Relaxed structures: Mg2Zn5O7

In Mg2Zn5O7, one Zn atom in 15 (site 5 of 5) was replaced by Al, Cu or Ag. All runs used one cell of 42 atoms, in which the atoms and the lattice relaxed.

Mg2Zn5O7 (R3m), relaxed in r2SCAN:
{"group": "R3m", "cell": {"a": 3.223, "c": 55.153}, "sites": [["Mg", "3a", 0, 0, 0.0004], ["Mg", "3a", 0, 0, 0.2859], ["O", "3a", 0, 0, 0.107], ["O", "3a", 0, 0, 0.2502], ["O", "3a", 0, 0, 0.3928], ["O", "3a", 0, 0, 0.5356], ["O", "3a", 0, 0, 0.6784], ["O", "3a", 0, 0, 0.8213], ["O", "3a", 0, 0, 0.9645], ["Zn", "3a", 0, 0, 0.1428], ["Zn", "3a", 0, 0, 0.4285], ["Zn", "3a", 0, 0, 0.5713], ["Zn", "3a", 0, 0, 0.7141], ["Zn", "3a", 0, 0, 0.8571]]}

Mg2Zn5O7 (R3m), relaxed in PBE:
{"group": "R3m", "cell": {"a": 3.266, "c": 55.882}, "sites": [["Mg", "3a", 0, 0, 0.0003], ["Mg", "3a", 0, 0, 0.2861], ["O", "3a", 0, 0, 0.107], ["O", "3a", 0, 0, 0.2504], ["O", "3a", 0, 0, 0.3926], ["O", "3a", 0, 0, 0.5357], ["O", "3a", 0, 0, 0.6781], ["O", "3a", 0, 0, 0.8214], ["O", "3a", 0, 0, 0.9646], ["Zn", "3a", 0, 0, 0.1428], ["Zn", "3a", 0, 0, 0.4284], ["Zn", "3a", 0, 0, 0.5715], ["Zn", "3a", 0, 0, 0.7139], ["Zn", "3a", 0, 0, 0.8572]]}

Al substituting for Zn (site 5 of 5) in Mg2Zn5O7 (R3m), 1 in 15, relaxed in r2SCAN:
42
Lattice="4.8382 2.7926 0.0005 -4.8389 2.7937 -0.0011 -1.6099 0.9295 18.3605" pbc="T T T"
O -4.848 2.799 1.971
O -1.604 2.798 1.972
O 1.613 2.782 1.972
Mg -1.621 0.936 2.589
Mg -3.226 3.714 2.588
Mg 0.009 3.729 2.589
O -1.761 1.017 4.605
O -3.225 3.552 4.605
O 0.15 3.81 4.606
Al -3.225 1.862 5.249
Zn 0.001 1.861 5.266
Zn -1.612 4.655 5.265
O -3.225 1.862 7.024
O 0.001 1.861 7.196
O -1.612 4.655 7.195
Zn -4.84 2.794 7.881
Zn -1.61 2.794 7.881
Zn 1.614 2.79 7.882
O -4.826 2.786 9.822
O -1.623 2.786 9.822
O 1.614 2.806 9.823
Zn -1.603 0.926 10.506
Zn -3.225 3.733 10.506
Zn -0.007 3.719 10.506
O -1.61 0.929 12.472
O -3.224 3.725 12.472
O 0 3.722 12.472
Zn -3.224 1.862 13.119
Zn 0.002 1.86 13.126
Zn -1.611 4.655 13.126
O -3.225 1.862 15.104
O 0.002 1.859 15.109
O -1.61 4.655 15.108
Zn -4.836 2.792 15.748
Zn -1.611 2.791 15.743
Zn 1.615 2.792 15.743
O -4.836 2.792 17.746
O -1.61 2.792 17.738
O 1.615 2.792 17.738
Mg -1.612 0.931 18.328
Mg -3.22 3.725 18.327
Mg 0.002 3.719 18.328

Al substituting for Zn (site 5 of 5) in Mg2Zn5O7 (R3m), 1 in 15, relaxed in PBE:
42
Lattice="4.901 2.8288 0.0006 -4.9016 2.83 -0.0012 -1.6304 0.9413 18.5974" pbc="T T T"
O -4.911 2.836 1.999
O -1.623 2.835 2
O 1.634 2.817 2
Mg -1.643 0.949 2.619
Mg -3.267 3.761 2.619
Mg 0.01 3.778 2.619
O -1.788 1.032 4.659
O -3.267 3.593 4.659
O 0.156 3.861 4.66
Al -3.267 1.886 5.311
Zn 0.001 1.886 5.33
Zn -1.633 4.715 5.329
O -3.267 1.886 7.105
O 0.001 1.886 7.282
O -1.633 4.715 7.282
Zn -4.903 2.831 7.975
Zn -1.63 2.831 7.976
Zn 1.635 2.825 7.976
O -4.889 2.822 9.942
O -1.644 2.822 9.942
O 1.635 2.841 9.943
Zn -1.625 0.938 10.639
Zn -3.266 3.78 10.638
Zn -0.006 3.767 10.639
O -1.63 0.941 12.631
O -3.265 3.774 12.63
O 0 3.77 12.631
Zn -3.266 1.886 13.292
Zn 0.002 1.884 13.299
Zn -1.632 4.715 13.298
O -3.266 1.886 15.304
O 0.003 1.883 15.308
O -1.63 4.715 15.307
Zn -4.898 2.828 15.962
Zn -1.632 2.827 15.957
Zn 1.636 2.828 15.958
O -4.898 2.828 17.988
O -1.631 2.827 17.979
O 1.637 2.827 17.979
Mg -1.633 0.943 18.57
Mg -3.262 3.773 18.569
Mg 0.003 3.767 18.57

Cu substituting for Zn (site 5 of 5) in Mg2Zn5O7 (R3m), 1 in 15, spin-polarized, relaxed in r2SCAN:
42
Lattice="4.8323 2.7923 0.0092 -4.8302 2.7887 -0.0185 -1.5573 0.8991 18.3808" pbc="T T T"
O -4.865 2.809 1.945
O -1.637 2.802 1.943
O 1.587 2.809 1.953
Mg -1.647 0.951 2.618
Mg -3.248 3.736 2.595
Mg -0.027 3.737 2.604
O -1.635 0.944 4.614
O -3.228 3.743 4.555
O -0.023 3.717 4.564
Cu -3.188 1.841 5.247
Zn 0.009 1.879 5.262
Zn -1.62 4.634 5.253
O -3.144 1.815 7.223
O 0.059 1.827 7.227
O -1.551 4.617 7.218
Zn -4.766 2.752 7.85
Zn -1.551 2.759 7.879
Zn 1.668 2.756 7.888
O -4.77 2.754 9.824
O -1.55 2.758 9.85
O 1.669 2.756 9.86
Zn -1.552 0.896 10.5
Zn -3.165 3.685 10.495
Zn 0.058 3.691 10.505
O -1.559 0.9 12.472
O -3.17 3.69 12.466
O 0.052 3.693 12.475
Zn -3.171 1.831 13.124
Zn 0.048 1.834 13.132
Zn -1.562 4.623 13.123
O -3.179 1.835 15.095
O 0.042 1.837 15.103
O -1.567 4.626 15.094
Zn -4.792 2.767 15.752
Zn -1.57 2.767 15.761
Zn 1.651 2.769 15.77
O -4.8 2.771 17.724
O -1.576 2.771 17.732
O 1.645 2.772 17.741
Mg -3.189 3.701 18.349
Mg -1.582 0.913 18.364
Mg 0.033 3.704 18.358

Cu substituting for Zn (site 5 of 5) in Mg2Zn5O7 (R3m), 1 in 15, spin-polarized, relaxed in PBE:
42
Lattice="4.8941 2.8255 0.0001 -4.8942 2.8257 -0.0002 -1.6309 0.9416 18.642" pbc="T T T"
O -4.897 2.827 1.98
O -1.629 2.827 1.98
O 1.631 2.823 1.98
Mg -1.636 0.945 2.64
Mg -3.263 3.763 2.64
Mg 0.004 3.77 2.64
O -1.626 0.939 4.638
O -3.263 3.774 4.637
O -0.006 3.765 4.637
Cu -3.263 1.884 5.291
Zn 0 1.884 5.336
Zn -1.632 4.709 5.336
O -3.262 1.883 7.335
O 0.001 1.883 7.322
O -1.631 4.709 7.322
Zn -4.885 2.821 7.989
Zn -1.639 2.821 7.99
Zn 1.632 2.834 7.99
O -4.896 2.827 9.991
O -1.629 2.826 9.991
O 1.632 2.823 9.992
Zn -1.632 0.942 10.657
Zn -3.262 3.765 10.657
Zn 0.002 3.768 10.657
O -1.631 0.942 12.659
O -3.262 3.767 12.659
O 0.001 3.767 12.659
Zn -3.262 1.884 13.325
Zn 0.001 1.883 13.324
Zn -1.631 4.709 13.324
O -3.263 1.884 15.326
O 0 1.883 15.326
O -1.631 4.709 15.326
Zn -4.894 2.826 16.001
Zn -1.631 2.825 16
Zn 1.632 2.825 16
O -4.894 2.826 18.001
O -1.631 2.825 17.999
O 1.632 2.825 17.999
Mg -1.632 0.942 18.622
Mg -3.262 3.768 18.622
Mg 0 3.767 18.622

Ag substituting for Zn (site 5 of 5) in Mg2Zn5O7 (R3m), 1 in 15, spin-polarized, relaxed in r2SCAN:
42
Lattice="4.8515 2.8007 0.0003 -4.8517 2.8011 -0.0006 -1.6156 0.9328 18.5078" pbc="T T T"
O -4.842 2.795 1.917
O -1.629 2.795 1.917
O 1.616 2.814 1.918
Mg -1.607 0.928 2.574
Mg -3.235 3.748 2.572
Mg -0.012 3.728 2.573
O -1.438 0.83 4.536
O -0.181 3.631 4.535
O -3.235 3.943 4.535
Ag -3.235 1.868 5.26
Zn 0 1.868 5.325
Zn -1.618 4.668 5.325
O 0.002 1.866 7.296
O -1.616 4.667 7.296
O -3.232 1.866 7.524
Zn -4.862 2.807 7.99
Zn -1.603 2.807 7.991
Zn 1.619 2.785 7.992
O -4.867 2.81 9.971
O -1.598 2.81 9.972
O 1.619 2.779 9.973
Zn -1.629 0.941 10.612
Zn -3.233 3.717 10.612
Zn 0.016 3.742 10.612
O -1.618 0.934 12.587
O -3.233 3.73 12.587
O 0.004 3.736 12.587
Zn -3.232 1.866 13.238
Zn 0.002 1.867 13.228
Zn -1.616 4.667 13.227
O -3.232 1.866 15.208
O 0.001 1.868 15.201
O -1.617 4.667 15.201
Zn -4.852 2.801 15.853
Zn -1.615 2.801 15.86
Zn 1.618 2.799 15.86
O -4.851 2.801 17.822
O -1.616 2.801 17.832
O 1.618 2.8 17.833
Mg -1.613 0.931 18.449
Mg -3.237 3.732 18.448
Mg 0.001 3.738 18.449

Ag substituting for Zn (site 5 of 5) in Mg2Zn5O7 (R3m), 1 in 15, spin-polarized, relaxed in PBE:
42
Lattice="4.9173 2.8388 0.0001 -4.9175 2.8391 -0.0003 -1.6384 0.9459 18.7372" pbc="T T T"
O -4.907 2.833 1.944
O -1.65 2.833 1.944
O 1.639 2.852 1.944
Mg -1.629 0.94 2.604
Mg -3.279 3.798 2.603
Mg -0.011 3.779 2.603
O -1.458 0.842 4.589
O -0.182 3.681 4.588
O -3.279 3.995 4.588
Ag -3.279 1.893 5.289
Zn 0 1.893 5.386
Zn -1.64 4.732 5.386
O 0.001 1.892 7.383
O -1.639 4.731 7.383
O -3.277 1.892 7.581
Zn -4.924 2.843 8.081
Zn -1.631 2.843 8.082
Zn 1.64 2.829 8.082
O -4.931 2.847 10.089
O -1.624 2.847 10.089
O 1.64 2.822 10.09
Zn -1.649 0.952 10.742
Zn -3.278 3.772 10.742
Zn 0.012 3.791 10.742
O -1.64 0.947 12.744
O -3.278 3.782 12.744
O 0.003 3.786 12.744
Zn -3.277 1.892 13.406
Zn 0.001 1.893 13.398
Zn -1.639 4.731 13.398
O -3.277 1.892 15.404
O 0.001 1.894 15.399
O -1.64 4.731 15.399
Zn -4.918 2.839 16.064
Zn -1.638 2.839 16.07
Zn 1.64 2.837 16.07
O -4.917 2.839 18.058
O -1.638 2.839 18.068
O 1.64 2.838 18.068
Mg -1.636 0.944 18.684
Mg -3.281 3.783 18.684
Mg 0.001 3.789 18.684
